Relaxed structures: PtPdNi2

Films of PtPdNi2 with (11-20) faces were cut to different thicknesses. Each has the bulk's composition, and bare surfaces. Indices refer to the conventional cell of the ordered crystal (R-3m). The in-plane lattice was held at the bulk's, and all atoms relaxed.

PtPdNi2 (R-3m), spin-polarized, relaxed in r2SCAN:
{"group": "R-3m", "cell": {"a": 2.666, "c": 51.354}, "sites": [["Ni", "6c", 0, 0, 0.1854], ["Ni", "6c", 0, 0, 0.4441], ["Pd", "6c", 0, 0, 0.0703], ["Pt", "6c", 0, 0, 0.3096]]}

The (11-20) surface of PtPdNi2 (R-3m), 4.0 Å film, spin-polarized, relaxed in r2SCAN:
24
Lattice="17.1876 0.0044 0 -0.4149 4.5998 0 0 0 15.6486" pbc="T T F"
Pt 1.026 0.911 6.521
Pd 13.497 1.871 6.456
Pd 3.275 2.733 6.456
Pt 15.747 3.693 6.521
Ni 11.56 0.189 6.708
Ni 7.446 1.466 6.724
Ni 9.327 3.139 6.724
Ni 5.212 4.415 6.708
Pd 3.438 0.443 7.824
Ni 9.514 0.824 7.824
Pt 15.815 1.397 7.824
Ni 5.408 2.12 7.824
Ni 11.365 2.484 7.824
Pt 0.957 3.207 7.824
Ni 7.259 3.78 7.824
Pd 13.335 4.161 7.824
Ni 11.56 0.189 8.941
Ni 7.446 1.466 8.924
Ni 9.327 3.139 8.924
Ni 5.212 4.415 8.941
Pt 1.026 0.911 9.128
Pt 15.747 3.693 9.128
Pd 13.497 1.871 9.193
Pd 3.275 2.733 9.193

The (11-20) surface of PtPdNi2 (R-3m), 4.0 Å film, spin-polarized, relaxed in PBEsol:
24
Lattice="17.0236 0.0001 0 -0.4121 4.5689 0 0 0 15.6486" pbc="T T F"
Pt 1.03 0.87 6.498
Pd 13.412 1.913 6.465
Pd 3.199 2.656 6.465
Pt 15.581 3.699 6.498
Ni 11.453 0.188 6.713
Ni 7.369 1.471 6.725
Ni 9.242 3.098 6.725
Ni 5.159 4.381 6.713
Pd 3.382 0.378 7.824
Ni 9.421 0.819 7.824
Pt 15.708 1.418 7.824
Ni 5.321 2.112 7.824
Ni 11.29 2.457 7.824
Pt 0.904 3.151 7.824
Ni 7.19 3.75 7.824
Pd 13.229 4.191 7.824
Ni 11.453 0.188 8.936
Ni 7.369 1.471 8.924
Ni 9.242 3.098 8.924
Ni 5.159 4.381 8.936
Pt 1.03 0.87 9.151
Pd 13.412 1.913 9.184
Pd 3.199 2.656 9.184
Pt 15.581 3.699 9.151

The (11-20) surface of PtPdNi2 (R-3m), 5.3 Å film, spin-polarized, relaxed in r2SCAN:
32
Lattice="17.1876 0.0044 0 -0.4149 4.5998 0 0 0 16.9729" pbc="T T F"
Pt 1.039 0.871 6.446
Pd 13.526 1.931 6.406
Pd 3.247 2.674 6.406
Pt 15.734 3.734 6.446
Ni 11.567 0.19 6.809
Ni 7.454 1.493 6.823
Ni 9.319 3.112 6.823
Ni 5.206 4.414 6.809
Pt 15.889 1.436 7.727
Pt 0.884 3.168 7.727
Pd 3.399 0.371 7.757
Ni 9.529 0.854 7.799
Ni 5.361 2.071 7.765
Ni 11.412 2.534 7.765
Ni 7.244 3.75 7.799
Pd 13.373 4.233 7.757
Ni 11.619 0.234 9.208
Pt 1.092 0.868 9.246
Ni 7.451 1.45 9.174
Pd 13.581 1.933 9.216
Pd 3.192 2.671 9.216
Ni 9.321 3.154 9.174
Pt 15.681 3.736 9.246
Ni 5.154 4.371 9.208
Ni 9.527 0.812 10.15
Ni 5.414 2.114 10.164
Ni 11.359 2.49 10.164
Ni 7.246 3.792 10.15
Pt 15.941 1.434 10.527
Pt 0.831 3.171 10.527
Pd 3.454 0.374 10.567
Pd 13.318 4.23 10.567

The (11-20) surface of PtPdNi2 (R-3m), 5.3 Å film, spin-polarized, relaxed in PBEsol:
32
Lattice="17.0236 0.0001 0 -0.4121 4.5689 0 0 0 16.9729" pbc="T T F"
Pt 1.029 0.893 6.443
Pd 13.429 1.861 6.425
Pd 3.182 2.708 6.425
Pt 15.583 3.676 6.443
Ni 11.471 0.153 6.838
Ni 5.14 4.416 6.838
Ni 7.375 1.476 6.86
Ni 9.237 3.093 6.86
Pt 15.75 1.391 7.731
Pt 0.862 3.178 7.731
Pd 3.346 0.435 7.767
Ni 9.442 0.812 7.803
Ni 5.299 2.154 7.782
Ni 11.312 2.415 7.782
Ni 7.17 3.757 7.803
Pd 13.265 4.134 7.767
Ni 11.518 0.13 9.191
Pt 1.068 0.894 9.242
Ni 7.376 1.473 9.17
Pd 13.471 1.849 9.205
Pd 3.14 2.72 9.205
Ni 9.236 3.096 9.17
Pt 15.544 3.675 9.242
Ni 5.093 4.439 9.191
Ni 9.443 0.808 10.113
Ni 5.347 2.132 10.135
Ni 11.265 2.437 10.135
Ni 7.169 3.761 10.113
Pd 3.388 0.424 10.548
Pt 15.789 1.392 10.53
Pt 0.823 3.177 10.53
Pd 13.223 4.145 10.548

The (11-20) surface of PtPdNi2 (R-3m), 6.6 Å film, spin-polarized, relaxed in r2SCAN:
40
Lattice="17.1876 0.0044 0 -0.4149 4.5998 0 0 0 18.2972" pbc="T T F"
Pd 13.43 1.95 6.42
Pd 3.342 2.655 6.42
Pt 1.051 0.869 6.469
Pt 15.722 3.736 6.469
Ni 11.486 0.227 6.766
Ni 7.488 1.459 6.839
Ni 9.285 3.146 6.839
Ni 5.287 4.377 6.766
Pd 3.474 0.355 7.708
Pt 15.851 1.438 7.664
Pt 0.922 3.166 7.664
Pd 13.299 4.25 7.708
Ni 9.52 0.851 7.902
Ni 5.412 2.067 7.866
Ni 11.36 2.538 7.866
Ni 7.253 3.753 7.902
Ni 11.611 0.215 9.149
Pt 1.073 0.878 9.149
Ni 7.446 1.439 9.149
Pd 13.546 1.942 9.149
Pd 3.227 2.662 9.149
Ni 9.327 3.165 9.149
Pt 15.699 3.726 9.149
Ni 5.162 4.389 9.149
Ni 9.52 0.851 10.395
Ni 5.412 2.067 10.431
Ni 11.36 2.538 10.431
Ni 7.253 3.753 10.395
Pd 3.474 0.355 10.59
Pt 15.851 1.438 10.633
Pt 0.922 3.166 10.633
Pd 13.299 4.25 10.59
Ni 11.486 0.227 11.531
Ni 7.488 1.459 11.458
Ni 9.285 3.146 11.458
Ni 5.287 4.377 11.531
Pt 1.051 0.869 11.828
Pt 15.722 3.736 11.828
Pd 13.43 1.95 11.877
Pd 3.342 2.655 11.877

The (11-20) surface of PtPdNi2 (R-3m), 6.6 Å film, spin-polarized, relaxed in PBEsol:
40
Lattice="17.0236 0.0001 0 -0.4121 4.5689 0 0 0 18.2972" pbc="T T F"
Pd 13.345 1.916 6.433
Pd 3.266 2.653 6.433
Pt 1.048 0.869 6.469
Pt 15.564 3.7 6.469
Ni 11.404 0.203 6.827
Ni 5.208 4.366 6.827
Ni 7.397 1.457 6.861
Ni 9.215 3.112 6.861
Pd 3.4 0.369 7.727
Pt 15.714 1.416 7.689
Pt 0.898 3.153 7.689
Pd 13.211 4.2 7.727
Ni 9.422 0.831 7.912
Ni 5.345 2.094 7.867
Ni 11.267 2.475 7.867
Ni 7.19 3.738 7.912
Ni 11.474 0.187 9.149
Pt 1.064 0.875 9.149
Ni 7.36 1.472 9.149
Pd 13.426 1.915 9.149
Pd 3.185 2.654 9.149
Ni 9.251 3.097 9.149
Pt 15.548 3.694 9.149
Ni 5.137 4.382 9.149
Ni 9.422 0.831 10.385
Ni 5.345 2.094 10.431
Ni 11.267 2.475 10.431
Ni 7.19 3.738 10.385
Pd 3.4 0.369 10.57
Pt 15.714 1.416 10.608
Pt 0.898 3.153 10.608
Pd 13.211 4.2 10.57
Ni 7.397 1.457 11.436
Ni 9.215 3.112 11.436
Ni 11.404 0.203 11.471
Ni 5.208 4.366 11.471
Pt 1.048 0.869 11.828
Pt 15.564 3.7 11.828
Pd 13.345 1.916 11.865
Pd 3.266 2.653 11.865
